Relaxed structures: GeSiCSn

In GeSiCSn, every Ge atom was replaced by Zr, Nb or Pb. Each began in the structure of GeSiCSn, and the atoms and the lattice relaxed within its symmetry.

ZrSiCSn (P3m1), unstable to distortion according to a learned potential, relaxed in PBE (GPAW):
{"group": "P3m1", "cell": {"a": 3.36, "c": 7.877}, "sites": [["C", "1b", "1/3", "2/3", 0.8353], ["Si", "1b", "1/3", "2/3", 0.6075], ["Sn", "1c", "2/3", "1/3", 0.9603], ["Zr", "1c", "2/3", "1/3", 0.3469]]}

NbSiCSn (P3m1), unstable to distortion according to a learned potential, relaxed in PBE (GPAW):
{"group": "P3m1", "cell": {"a": 3.283, "c": 7.608}, "sites": [["C", "1b", "1/3", "2/3", 0.8329], ["Nb", "1c", "2/3", "1/3", 0.3496], ["Si", "1b", "1/3", "2/3", 0.598], ["Sn", "1c", "2/3", "1/3", 0.9695]]}

PbSiCSn (P3m1), unstable to distortion according to a learned potential, relaxed in PBE (GPAW):
{"group": "P3m1", "cell": {"a": 3.486, "c": 8.591}, "sites": [["C", "1b", "1/3", "2/3", 0.8428], ["Pb", "1c", "2/3", "1/3", 0.3239], ["Si", "1b", "1/3", "2/3", 0.6332], ["Sn", "1c", "2/3", "1/3", 0.9501]]}

PbSiCSn (P3m1), held on the lattice of GeSiCSn, relaxed in PBE (GPAW):
{"group": "P3m1", "cell": {"a": 3.75, "c": 6.244}, "sites": [["C", "1b", "1/3", "2/3", 0.8653], ["Pb", "1c", "2/3", "1/3", 0.3726], ["Si", "1b", "1/3", "2/3", 0.5704], ["Sn", "1c", "2/3", "1/3", 0.9416]]}
